Computed properties of CoIr3Ge2 (P3m1)

This crystal was built from PtNi3Ge2 (P3m1; itself made from Ni2Ge by substitution) by replacing Pt by Co, then replacing Ni by Ir.

We optimised the atoms and lattice with plane-wave PBEsol in VASP, keeping the symmetry. We then ran r2SCAN (VASP) and OFR2 (VASP) on the result. For comparison we relaxed it with the machine-learned potential PET-OMat-S.

Computing times, on virtual CPUs of a shared Intel Xeon server
Method | k-points | One run
PBEsol (VASP) | 9×9×3 | 3.5 min on 12 CPUs
r2SCAN (VASP) | 9×9×3 | 11 min on 8 CPUs
OFR2 (VASP) | 9×9×3 | 4.8 min on 8 CPUs
PET-OMat-S | n/a | under 1 s on 1 CPU
One run is the wall time to compute the 12-atom cell from scratch, at fixed geometry with those k-points, plus any analysis of its bands, orbitals and charges, which differs between methods.

OFR2 is an orbital-free form of r2SCAN, made for metals, which takes the density's Laplacian in place of the kinetic energy density. The density of states is a broadened average over interpolated bands, and can be 20% or more from the value at the Fermi level itself. Bulk CoIr3Ge2 was computed with parallel spins. At its relaxed geometry under PBEsol, one antiparallel start ends about 55 meV per magnetic atom higher, and no other order was tried.

Property | Method and value
Formation energy (eV/atom) | PBEsol gives −0.082, PET-OMat-S gives −0.066
Spin moment per atom (μB) | PBEsol gives 0.19, r2SCAN gives 0.21, OFR2 gives 0.19
Volume per atom (Å³) | PBEsol gives 13.95, PET-OMat-S gives 14.49
Bulk modulus (GPa) | PET-OMat-S gives 200
Density of states within 0.4 eV of E_F (states/eV per atom) | PBEsol gives 0.68, r2SCAN gives 0.44, OFR2 gives 0.53

It has no band gap in PBEsol, and the states at the Fermi level are mainly Co d and Ir d. PBEsol+DMFT in the program w2dynamics has no result, as its Monte Carlo chains stayed in different states.

At 0 K, PET-OMat-S finds no imaginary vibration in a supercell of 48 atoms.

The crystal is trigonal (P3m1). Its primitive cell in extended XYZ format, in Å:
12
Lattice="4.1029 0 0 -2.0514 3.5532 0 0 0 11.4855" pbc="T T T"
Ir 0 0 1.599
Ir 2.051 1.184 4.923
Ir 0 2.369 11.477
Ir 0 2.369 3.233
Ir 2.051 1.184 9.88
Ir 0 2.369 8.235
Ge 0 0 4.093
Ge 2.051 1.184 1.197
Ge 0 0 10.284
Ge 2.051 1.184 7.387
Co 0 0 6.55
Co 0 2.369 5.797